Relaxed structures: Pd2CuSn4

Biaxial strain was applied to Pd2CuSn4 in the (10-10) plane. Positive strain is tensile. Indices refer to the conventional cell of the ordered crystal (R-3m). The atoms and the rest of the lattice relaxed, so that the only stress is the imposed one.

Pd2CuSn4 (R-3m), relaxed in N12 (VASP):
{"group": "R-3m", "cell": {"a": 4.299, "c": 26.94}, "sites": [["Cu", "3a", 0, 0, 0], ["Pd", "6c", 0, 0, 0.0955], ["Sn", "6c", 0, 0, 0.2011], ["Sn", "6c", 0, 0, 0.379]]}

Pd2CuSn4 (R-3m), relaxed in HSE12 (our DFT code):
{"group": "R-3m", "cell": {"a": 4.291, "c": 27.221}, "sites": [["Cu", "3a", 0, 0, 0], ["Pd", "6c", 0, 0, 0.0959], ["Sn", "6c", 0, 0, 0.2002], ["Sn", "6c", 0, 0, 0.3803]]}

Pd2CuSn4 (R-3m), relaxed in LDA (SIESTA):
{"group": "R-3m", "cell": {"a": 4.266, "c": 26.827}, "sites": [["Cu", "3a", 0, 0, 0], ["Pd", "6c", 0, 0, 0.0947], ["Sn", "6c", 0, 0, 0.2007], ["Sn", "6c", 0, 0, 0.3786]]}

Pd2CuSn4 (R-3m), -1.6% biaxial strain in the (10-10) plane, relaxed in r2SCAN (our DFT code):
{"group": "C2/m", "cell": {"a": 7.602, "b": 4.235, "c": 9.273, "beta": 105.72}, "sites": [["Cu", "2a", 0, 0, 0], ["Pd", "4i", 0.0944, 0, 0.2866], ["Sn", "4i", 0.1253, 0.5, 0.8624], ["Sn", "4i", 0.1972, 0, 0.602]]}

Pd2CuSn4 (R-3m), -1.6% biaxial strain in the (10-10) plane, relaxed in PBEsol (our DFT code):
{"group": "C2/m", "cell": {"a": 7.57, "b": 4.217, "c": 9.201, "beta": 105.79}, "sites": [["Cu", "2a", 0, 0, 0], ["Pd", "4i", 0.0944, 0, 0.2865], ["Sn", "4i", 0.1251, 0.5, 0.8627], ["Sn", "4i", 0.1973, 0, 0.6027]]}

Pd2CuSn4 (R-3m), -1.6% biaxial strain in the (10-10) plane, relaxed in HSE06 (our DFT code):
{"group": "C2/m", "cell": {"a": 7.597, "b": 4.231, "c": 9.29, "beta": 105.65}, "sites": [["Cu", "2a", 0, 0, 0], ["Pd", "4i", 0.0941, 0, 0.288], ["Sn", "4i", 0.1247, 0.5, 0.8594], ["Sn", "4i", 0.1976, 0, 0.6019]]}

Pd2CuSn4 (R-3m), -1.6% biaxial strain in the (10-10) plane, relaxed in HSE12 (our DFT code):
{"group": "C2/m", "cell": {"a": 7.581, "b": 4.222, "c": 9.273, "beta": 105.65}, "sites": [["Cu", "2a", 0, 0, 0], ["Pd", "4i", 0.0942, 0, 0.2884], ["Sn", "4i", 0.1245, 0.5, 0.8586], ["Sn", "4i", 0.1975, 0, 0.6017]]}

Pd2CuSn4 (R-3m), -0.8% biaxial strain in the (10-10) plane, relaxed in r2SCAN (our DFT code):
{"group": "C2/m", "cell": {"a": 7.527, "b": 4.27, "c": 9.339, "beta": 105.51}, "sites": [["Cu", "2a", 0, 0, 0], ["Pd", "4i", 0.0948, 0, 0.2862], ["Sn", "4i", 0.1231, 0.5, 0.8625], ["Sn", "4i", 0.1988, 0, 0.6015]]}

Pd2CuSn4 (R-3m), -0.8% biaxial strain in the (10-10) plane, relaxed in PBEsol (our DFT code):
{"group": "C2/m", "cell": {"a": 7.496, "b": 4.251, "c": 9.266, "beta": 105.57}, "sites": [["Cu", "2a", 0, 0, 0], ["Pd", "4i", 0.0948, 0, 0.286], ["Sn", "4i", 0.123, 0.5, 0.8629], ["Sn", "4i", 0.199, 0, 0.6022]]}

Pd2CuSn4 (R-3m), -0.8% biaxial strain in the (10-10) plane, relaxed in HSE06 (our DFT code):
{"group": "C2/m", "cell": {"a": 7.515, "b": 4.265, "c": 9.356, "beta": 105.44}, "sites": [["Cu", "2a", 0, 0, 0], ["Pd", "4i", 0.0951, 0, 0.2877], ["Sn", "4i", 0.122, 0.5, 0.8598], ["Sn", "4i", 0.199, 0, 0.6014]]}

Pd2CuSn4 (R-3m), -0.8% biaxial strain in the (10-10) plane, relaxed in HSE12 (our DFT code):
{"group": "C2/m", "cell": {"a": 7.5, "b": 4.256, "c": 9.339, "beta": 105.43}, "sites": [["Cu", "2a", 0, 0, 0], ["Pd", "4i", 0.0951, 0, 0.2881], ["Sn", "4i", 0.1218, 0.5, 0.859], ["Sn", "4i", 0.199, 0, 0.6012]]}

Pd2CuSn4 (R-3m), +0.8% biaxial strain in the (10-10) plane, relaxed in r2SCAN (our DFT code):
{"group": "C2/m", "cell": {"a": 7.382, "b": 4.338, "c": 9.471, "beta": 105.11}, "sites": [["Cu", "2a", 0, 0, 0], ["Pd", "4i", 0.0958, 0, 0.2856], ["Sn", "4i", 0.1187, 0.5, 0.8632], ["Sn", "4i", 0.202, 0, 0.6007]]}

Pd2CuSn4 (R-3m), +0.8% biaxial strain in the (10-10) plane, relaxed in PBEsol (our DFT code):
{"group": "C2/m", "cell": {"a": 7.349, "b": 4.319, "c": 9.398, "beta": 105.18}, "sites": [["Cu", "2a", 0, 0, 0], ["Pd", "4i", 0.0956, 0, 0.2853], ["Sn", "4i", 0.119, 0.5, 0.8634], ["Sn", "4i", 0.2023, 0, 0.6014]]}

Pd2CuSn4 (R-3m), +0.8% biaxial strain in the (10-10) plane, relaxed in HSE06 (our DFT code):
{"group": "C2/m", "cell": {"a": 7.384, "b": 4.334, "c": 9.494, "beta": 105.16}, "sites": [["Cu", "2a", 0, 0, 0], ["Pd", "4i", 0.0965, 0, 0.2871], ["Sn", "4i", 0.118, 0.5, 0.8597], ["Sn", "4i", 0.2014, 0, 0.6004]]}

Pd2CuSn4 (R-3m), +0.8% biaxial strain in the (10-10) plane, relaxed in HSE12 (our DFT code):
{"group": "C2/m", "cell": {"a": 7.369, "b": 4.325, "c": 9.477, "beta": 105.16}, "sites": [["Cu", "2a", 0, 0, 0], ["Pd", "4i", 0.0967, 0, 0.2875], ["Sn", "4i", 0.1177, 0.5, 0.8589], ["Sn", "4i", 0.2013, 0, 0.6001]]}

Pd2CuSn4 (R-3m), +1.6% biaxial strain in the (10-10) plane, relaxed in r2SCAN (our DFT code):
{"group": "C2/m", "cell": {"a": 7.313, "b": 4.373, "c": 9.538, "beta": 104.92}, "sites": [["Cu", "2a", 0, 0, 0], ["Pd", "4i", 0.0962, 0, 0.2853], ["Sn", "4i", 0.1167, 0.5, 0.8636], ["Sn", "4i", 0.2037, 0, 0.6002]]}

Pd2CuSn4 (R-3m), +1.6% biaxial strain in the (10-10) plane, relaxed in PBEsol (our DFT code):
{"group": "C2/m", "cell": {"a": 7.278, "b": 4.354, "c": 9.463, "beta": 104.97}, "sites": [["Cu", "2a", 0, 0, 0], ["Pd", "4i", 0.096, 0, 0.285], ["Sn", "4i", 0.1171, 0.5, 0.8638], ["Sn", "4i", 0.2041, 0, 0.601]]}

Pd2CuSn4 (R-3m), +1.6% biaxial strain in the (10-10) plane, relaxed in N12 (VASP):
{"group": "C2/m", "cell": {"a": 7.295, "b": 4.368, "c": 9.449, "beta": 105.06}, "sites": [["Cu", "2a", 0, 0, 0], ["Pd", "4i", 0.0965, 0, 0.2857], ["Sn", "4i", 0.1167, 0.5, 0.8639], ["Sn", "4i", 0.2044, 0, 0.6022]]}

Pd2CuSn4 (R-3m), +1.6% biaxial strain in the (10-10) plane, relaxed in HSE06 (our DFT code):
{"group": "C2/m", "cell": {"a": 7.323, "b": 4.368, "c": 9.565, "beta": 105.07}, "sites": [["Cu", "2a", 0, 0, 0], ["Pd", "4i", 0.0972, 0, 0.2868], ["Sn", "4i", 0.1161, 0.5, 0.8598], ["Sn", "4i", 0.2026, 0, 0.6001]]}

Pd2CuSn4 (R-3m), +1.6% biaxial strain in the (10-10) plane, relaxed in HSE12 (our DFT code):
{"group": "C2/m", "cell": {"a": 7.31, "b": 4.359, "c": 9.549, "beta": 105.08}, "sites": [["Cu", "2a", 0, 0, 0], ["Pd", "4i", 0.0975, 0, 0.2872], ["Sn", "4i", 0.1157, 0.5, 0.8589], ["Sn", "4i", 0.2023, 0, 0.5997]]}

Pd2CuSn4 (R-3m), +1.6% biaxial strain in the (10-10) plane, relaxed in LDA (SIESTA):
{"group": "C2/m", "cell": {"a": 7.238, "b": 4.335, "c": 9.404, "beta": 105.0}, "sites": [["Cu", "2a", 0, 0, 0], ["Pd", "4i", 0.0954, 0, 0.2835], ["Sn", "4i", 0.1173, 0.5, 0.8651], ["Sn", "4i", 0.2043, 0, 0.6012]]}

Pd2CuSn4 (R-3m), +1.6% biaxial strain in the (10-10) plane, other dimensions held, relaxed in r2SCAN (our DFT code):
{"group": "C2/m", "cell": {"a": 7.455, "b": 4.373, "c": 9.545, "beta": 105.09}, "sites": [["Cu", "2a", 0, 0, 0], ["Pd", "4i", 0.0959, 0, 0.2859], ["Sn", "4i", 0.1186, 0.5, 0.8619], ["Sn", "4i", 0.2019, 0, 0.601]]}

Pd2CuSn4 (R-3m), +1.6% biaxial strain in the (10-10) plane, other dimensions held, relaxed in PBEsol (our DFT code):
{"group": "C2/m", "cell": {"a": 7.422, "b": 4.354, "c": 9.471, "beta": 105.14}, "sites": [["Cu", "2a", 0, 0, 0], ["Pd", "4i", 0.0957, 0, 0.2856], ["Sn", "4i", 0.1189, 0.5, 0.8623], ["Sn", "4i", 0.2022, 0, 0.6018]]}

Pd2CuSn4 (R-3m), +1.6% biaxial strain in the (10-10) plane, other dimensions held, relaxed in HSE06 (our DFT code):
{"group": "C2/m", "cell": {"a": 7.447, "b": 4.368, "c": 9.564, "beta": 105.04}, "sites": [["Cu", "2a", 0, 0, 0], ["Pd", "4i", 0.0968, 0, 0.2875], ["Sn", "4i", 0.1173, 0.5, 0.8581], ["Sn", "4i", 0.2014, 0, 0.6006]]}

Pd2CuSn4 (R-3m), +1.6% biaxial strain in the (10-10) plane, other dimensions held, relaxed in HSE12 (our DFT code):
{"group": "C2/m", "cell": {"a": 7.432, "b": 4.359, "c": 9.547, "beta": 105.04}, "sites": [["Cu", "2a", 0, 0, 0], ["Pd", "4i", 0.0971, 0, 0.2879], ["Sn", "4i", 0.117, 0.5, 0.8573], ["Sn", "4i", 0.2012, 0, 0.6003]]}
